Sn2GeSi7 (Cm)

The starting structure is that of Si (Fd-3m), with 1/10 of the Si replaced by Ge and 1/5 of the Si replaced by Sn in one ordered arrangement.

Method
The geometry is from PBE (Quantum ESPRESSO, 60 Ry cutoff) under symmetry constraints. Values from the machine-learned potential PET-OMAD-S follow a separate relaxation.

Computing times, on virtual CPUs of a shared server
Method | k-points | One run
PBE (Quantum ESPRESSO) | 6×4×6 | 3.5 min on 8 CPUs
r2SCAN (GPAW) | 6×4×6 | not given
PET-OMAD-S | n/a | under 1 s on 1 CPU
One run is the wall time to compute the 10-atom cell from scratch, at fixed geometry with those k-points, plus any analysis of its bands, orbitals and charges, which differs between methods.

Properties
Method | Formation energy (eV/atom) | Bulk modulus (GPa)
PBE | 0.090 | n/a
PET-OMAD-S | 0.077 | 72

Stability
At 0 K, PET-OMAD-S finds no imaginary vibration in a supercell of 80 atoms. In PBE it is unstable against its elements.

Structure
The crystal is monoclinic (Cm). Its primitive cell in JSON:
{"lattice_angstrom": [[0.0, 4.0427, 0.0], [-1.5564, 0.0, 5.5216], [10.4783, -2.0214, -0.0078]], "species": ["Si", "Si", "Si", "Si", "Si", "Si", "Si", "Ge", "Sn", "Sn"], "fractional": [[0.5008, 0.2207, 0.0017], [0.1008, 0.8699, 0.2016], [0.5999, 0.0952, 0.1999], [0.6991, 0.4178, 0.3981], [0.3081, 0.079, 0.6162], [0.7988, 0.2977, 0.5975], [0.3996, 0.9102, 0.7992], [0.8909, 0.6625, 0.7817], [0.9978, 0.4956, 0.9955], [0.2043, 0.7014, 0.4085]]}